Relaxed structures: GaAs

In GaAs, one Ga atom in 27 was replaced by In or Te. All runs used one cell of 54 atoms, in which the atoms and the lattice relaxed.

GaAs (F-43m), relaxed in GAM (VASP):
{"group": "F-43m", "cell": {"a": 5.83}, "sites": [["As", "4d", 0.25, 0.25, 0.75], ["Ga", "4a", 0, 0, 0]]}

GaAs (F-43m), relaxed in r2SCAN+D3(BJ) (our DFT code):
{"group": "F-43m", "cell": {"a": 5.639}, "sites": [["As", "4d", 0.25, 0.25, 0.75], ["Ga", "4a", 0, 0, 0]]}

GaAs (F-43m), relaxed in LDA (CP2K):
{"group": "F-43m", "cell": {"a": 5.621}, "sites": [["As", "4d", 0.25, 0.25, 0.75], ["Ga", "4a", 0, 0, 0]]}

In substituting for Ga in GaAs (F-43m), 1 in 27, relaxed in r2SCAN (our DFT code):
{"group": "F-43m", "cell": {"a": 17.049}, "sites": [["As", "4d", 0.25, 0.25, 0.75], ["As", "16e", 0.0833, 0.0833, 0.4167], ["As", "16e", 0.0876, 0.0876, 0.0876], ["As", "24g", 0.0835, 0.25, 0.25], ["As", "48h", 0.0833, 0.0833, 0.7501], ["Ga", "16e", 0.1666, 0.1666, 0.3334], ["Ga", "16e", 0.1666, 0.1666, 0.6666], ["Ga", "24f", 0, 0, 0.3333], ["Ga", "48h", 0, 0.1676, 0.1676], ["In", "4a", 0, 0, 0]]}

In substituting for Ga in GaAs (F-43m), 1 in 27, relaxed in PBEsol (our DFT code):
{"group": "F-43m", "cell": {"a": 17.023}, "sites": [["As", "4d", 0.25, 0.25, 0.75], ["As", "16e", 0.0833, 0.0833, 0.4167], ["As", "16e", 0.0875, 0.0875, 0.0875], ["As", "24g", 0.0835, 0.25, 0.25], ["As", "48h", 0.0833, 0.0833, 0.75], ["Ga", "16e", 0.1666, 0.1666, 0.3334], ["Ga", "16e", 0.1666, 0.1666, 0.6666], ["Ga", "24f", 0, 0, 0.3333], ["Ga", "48h", 0, 0.1676, 0.8324], ["In", "4a", 0, 0, 0]]}

In substituting for Ga in GaAs (F-43m), 1 in 27, relaxed in GAM (VASP):
{"group": "F-43m", "cell": {"a": 17.556}, "sites": [["As", "4d", 0.25, 0.25, 0.75], ["As", "16e", 0.0832, 0.0832, 0.4168], ["As", "16e", 0.0871, 0.0871, 0.0871], ["As", "24g", 0.0834, 0.25, 0.25], ["As", "48h", 0.0834, 0.0834, 0.7501], ["Ga", "16e", 0.1664, 0.1664, 0.3336], ["Ga", "16e", 0.1668, 0.1668, 0.6668], ["Ga", "24f", 0, 0, 0.3331], ["Ga", "48h", 0.0001, 0.1675, 0.1675], ["In", "4a", 0, 0, 0]]}

In substituting for Ga in GaAs (F-43m), 1 in 27, relaxed in r2SCAN+D3(BJ) (our DFT code):
{"group": "F-43m", "cell": {"a": 16.967}, "sites": [["As", "4d", 0.25, 0.25, 0.75], ["As", "16e", 0.0833, 0.0833, 0.4167], ["As", "16e", 0.0876, 0.0876, 0.0876], ["As", "24g", 0.0835, 0.25, 0.25], ["As", "48h", 0.0833, 0.0833, 0.75], ["Ga", "16e", 0.1666, 0.1666, 0.3334], ["Ga", "16e", 0.1666, 0.1666, 0.6666], ["Ga", "24f", 0, 0, 0.3333], ["Ga", "48h", 0, 0.1676, 0.8324], ["In", "4a", 0, 0, 0]]}

In substituting for Ga in GaAs (F-43m), 1 in 27, relaxed in LDA (CP2K):
{"group": "F-43m", "cell": {"a": 16.91}, "sites": [["As", "4d", 0.25, 0.25, 0.75], ["As", "16e", 0.0833, 0.0833, 0.4167], ["As", "16e", 0.0875, 0.0875, 0.0875], ["As", "24g", 0.0835, 0.25, 0.25], ["As", "48h", 0.0833, 0.0833, 0.75], ["Ga", "16e", 0.1666, 0.1666, 0.3334], ["Ga", "16e", 0.1666, 0.1666, 0.6666], ["Ga", "24f", 0, 0, 0.3333], ["Ga", "48h", 0, 0.1676, 0.8324], ["In", "4a", 0, 0, 0]]}

Te substituting for Ga in GaAs (F-43m), 1 in 27, relaxed in r2SCAN (our DFT code):
{"group": "F-43m", "cell": {"a": 17.127}, "sites": [["As", "4d", 0.25, 0.25, 0.75], ["As", "16e", 0.0833, 0.0833, 0.4167], ["As", "16e", 0.0933, 0.0933, 0.0933], ["As", "24g", 0.0837, 0.25, 0.25], ["As", "48h", 0.0833, 0.0833, 0.7498], ["Ga", "16e", 0.1665, 0.1665, 0.3335], ["Ga", "16e", 0.1667, 0.1667, 0.6667], ["Ga", "24f", 0, 0, 0.3335], ["Ga", "48h", 0.0012, 0.1689, 0.8311], ["Te", "4a", 0, 0, 0]]}

Te substituting for Ga in GaAs (F-43m), 1 in 27, relaxed in PBEsol (our DFT code):
{"group": "F-43m", "cell": {"a": 17.102}, "sites": [["As", "4d", 0.25, 0.25, 0.75], ["As", "16e", 0.0833, 0.0833, 0.4167], ["As", "16e", 0.0931, 0.0931, 0.0931], ["As", "24g", 0.0839, 0.25, 0.25], ["As", "48h", 0.0833, 0.0833, 0.7496], ["Ga", "16e", 0.1664, 0.1664, 0.3336], ["Ga", "16e", 0.1667, 0.1667, 0.6667], ["Ga", "24f", 0, 0, 0.3337], ["Ga", "48h", 0.0015, 0.169, 0.831], ["Te", "4a", 0, 0, 0]]}

Te substituting for Ga in GaAs (F-43m), 1 in 27, relaxed in GAM (VASP):
{"group": "F-43m", "cell": {"a": 17.633}, "sites": [["As", "4d", 0.25, 0.25, 0.75], ["As", "16e", 0.0833, 0.0833, 0.4167], ["As", "16e", 0.0915, 0.0915, 0.0915], ["As", "24g", 0.0837, 0.25, 0.25], ["As", "48h", 0.0833, 0.0833, 0.7497], ["Ga", "16e", 0.1663, 0.1663, 0.3337], ["Ga", "16e", 0.1667, 0.1667, 0.6667], ["Ga", "24f", 0, 0, 0.3337], ["Ga", "48h", 0.0012, 0.169, 0.831], ["Te", "4a", 0, 0, 0]]}

Te substituting for Ga in GaAs (F-43m), 1 in 27, relaxed in r2SCAN+D3(BJ) (our DFT code):
{"group": "F-43m", "cell": {"a": 17.041}, "sites": [["As", "4d", 0.25, 0.25, 0.75], ["As", "16e", 0.0833, 0.0833, 0.4167], ["As", "16e", 0.0934, 0.0934, 0.0934], ["As", "24g", 0.0837, 0.25, 0.25], ["As", "48h", 0.0833, 0.0833, 0.7498], ["Ga", "16e", 0.1665, 0.1665, 0.3335], ["Ga", "16e", 0.1667, 0.1667, 0.6667], ["Ga", "24f", 0, 0, 0.3336], ["Ga", "48h", 0.0012, 0.1688, 0.8312], ["Te", "4a", 0, 0, 0]]}

Te substituting for Ga in GaAs (F-43m), 1 in 27, relaxed in LDA (CP2K):
{"group": "F-43m", "cell": {"a": 16.99}, "sites": [["As", "4d", 0.25, 0.25, 0.75], ["As", "16e", 0.0833, 0.0833, 0.4167], ["As", "16e", 0.0935, 0.0935, 0.0935], ["As", "24g", 0.0839, 0.25, 0.25], ["As", "48h", 0.0833, 0.0833, 0.7496], ["Ga", "16e", 0.1664, 0.1664, 0.3336], ["Ga", "16e", 0.1667, 0.1667, 0.6667], ["Ga", "24f", 0, 0, 0.3337], ["Ga", "48h", 0.0015, 0.169, 0.831], ["Te", "4a", 0, 0, 0]]}
